Relaxed structures: SrAl4O7

A uniaxial stress strained SrAl4O7 along [100]. Positive strain is tensile. The atoms and the rest of the lattice relaxed, so that the only stress is the imposed one.

SrAl4O7 (C2/c), -1.2% uniaxial strain along [100], relaxed in PBEsol (VASP):
{"group": "C2/c", "cell": {"a": 12.935, "b": 9.078, "c": 5.559, "beta": 106.22}, "sites": [["Al", "8f", 0.1214, 0.4403, 0.2601], ["Al", "8f", 0.1668, 0.0871, 0.2957], ["O", "4e", 0, 0.4712, 0.75], ["O", "8f", 0.1171, 0.0389, 0.548], ["O", "8f", 0.1235, 0.2586, 0.1675], ["O", "8f", 0.1907, 0.4448, 0.5926], ["Sr", "4e", 0, 0.1898, 0.75]]}

SrAl4O7 (C2/c), -2.4% uniaxial strain along [100], relaxed in PBEsol (VASP):
{"group": "C2/c", "cell": {"a": 12.778, "b": 9.105, "c": 5.568, "beta": 105.84}, "sites": [["Al", "8f", 0.1222, 0.4398, 0.2619], ["Al", "8f", 0.1653, 0.0871, 0.2957], ["O", "4e", 0, 0.4709, 0.75], ["O", "8f", 0.1164, 0.0392, 0.55], ["O", "8f", 0.1233, 0.2586, 0.1686], ["O", "8f", 0.1911, 0.4446, 0.5929], ["Sr", "4e", 0, 0.1929, 0.75]]}

SrAl4O7 (C2/c), -3.6% uniaxial strain along [100], relaxed in PBEsol (VASP):
{"group": "C2/c", "cell": {"a": 12.62, "b": 9.135, "c": 5.578, "beta": 105.48}, "sites": [["Al", "8f", 0.1231, 0.4391, 0.2633], ["Al", "8f", 0.1638, 0.0871, 0.2958], ["O", "4e", 0, 0.4709, 0.75], ["O", "8f", 0.1157, 0.0397, 0.5523], ["O", "8f", 0.1231, 0.2585, 0.1697], ["O", "8f", 0.1914, 0.4444, 0.5929], ["Sr", "4e", 0, 0.1961, 0.75]]}

SrAl4O7 (C2/c), -3.6% uniaxial strain along [100], other dimensions held, relaxed in PBEsol (VASP):
{"group": "C2/c", "cell": {"a": 12.621, "b": 9.05, "c": 5.533, "beta": 106.0}, "sites": [["Al", "8f", 0.1224, 0.4403, 0.2603], ["Al", "8f", 0.1644, 0.0878, 0.2946], ["O", "4e", 0, 0.4689, 0.75], ["O", "8f", 0.1156, 0.0403, 0.55], ["O", "8f", 0.1233, 0.2593, 0.1647], ["O", "8f", 0.1908, 0.4418, 0.5929], ["Sr", "4e", 0, 0.1936, 0.75]]}
